Relaxed structures: PbFe2HfO6

One point defect at a time was put into PbFe2HfO6: O vacancy (next to 2 Fe and 1 Hf); O interstitial. The perfect cell has 30 atoms. Its lattice was held, and the atoms relaxed.

PbFe2HfO6 (Amm2), spin-polarized, not the ground state, relaxed in PBEsol:
{"group": "Amm2", "cell": {"a": 6.828, "b": 5.85, "c": 8.888}, "sites": [["Fe", "4c", 0.242, 0, 0.9929], ["Hf", "2a", 0, 0, 0.6507], ["O", "2a", 0, 0, 0.8713], ["O", "2b", 0.5, 0, 0.9018], ["O", "8f", 0.2087, 0.2381, 0.6028], ["Pb", "2b", 0.5, 0, 0.6336]]}

A neutral O vacancy (next to 2 Fe and 1 Hf) in PbFe2HfO6 (Amm2), 30-atom cell, spin-polarized, not the ground state, relaxed in PBEsol:
{"group": "C2", "cell": {"a": 14.856, "b": 8.888, "c": 8.991, "beta": 116.22}, "sites": [["Fe", "4c", 0.0843, 0.4453, 0.4058], ["Fe", "4c", 0.0964, 0.9102, 0.9084], ["Fe", "4c", 0.2357, 0.4145, 0.2491], ["Hf", "2a", 0, 0.6193, 0], ["Hf", "4c", 0.1602, 0.0679, 0.3326], ["O", "2b", 0, 0.3675, 0.5], ["O", "4c", 0.0107, 0.5702, 0.2286], ["O", "4c", 0.0149, 0.9942, 0.2567], ["O", "4c", 0.1393, 0.5353, 0.0884], ["O", "4c", 0.1494, 0.2926, 0.3216], ["O", "4c", 0.1521, 0.9901, 0.116], ["O", "4c", 0.1754, 0.0147, 0.5645], ["O", "4c", 0.1887, 0.5421, 0.575], ["O", "4c", 0.1895, 0.81, 0.8466], ["Pb", "2b", 0, 0.0837, 0.5], ["Pb", "4c", 0.1675, 0.5471, 0.8311]]}

A neutral O interstitial in PbFe2HfO6 (Amm2), 30-atom cell, spin-polarized, not the ground state, relaxed in PBEsol:
31
Lattice="-4.2739 2.9252 -6.9356 4.6112 2.9252 -6.716 0.1687 -5.8503 -6.8258" pbc="T T T"
Fe 0.278 0.013 -17.313
O 0.874 0.076 -15.547
Fe 0.205 -0.027 -13.807
O -0.572 1.603 -13.516
O -0.666 -1.581 -13.311
Hf 3.356 0.074 -12.282
O 1.39 0.056 -12.179
Hf -1.119 2.983 -12.192
O -3.06 -2.992 -12.141
Hf -1.11 -2.962 -11.979
O 3.744 -1.383 -11.025
O -0.806 1.537 -10.722
O -0.7 4.234 -10.686
O -0.482 -1.626 -10.45
Fe 0.277 0.092 -10.527
O -0.447 -4.236 -10.407
O -3.297 2.835 -8.822
Pb 0.257 -2.893 -8.748
O 2.28 -2.601 -8.719
Pb 3.265 -0.464 -8.739
O 0.957 0.235 -8.724
Pb -0.942 2.977 -8.716
O -0.475 -4.176 -7.081
O -0.607 -1.59 -7.122
Fe -4.172 2.866 -7.081
Fe 0.171 0.098 -6.992
O 3.606 1.459 -6.655
O -0.916 1.475 -6.518
O 1.196 0.036 -5.317
O -0.868 -1.485 -4.174
Fe 0.162 -0.094 -3.63
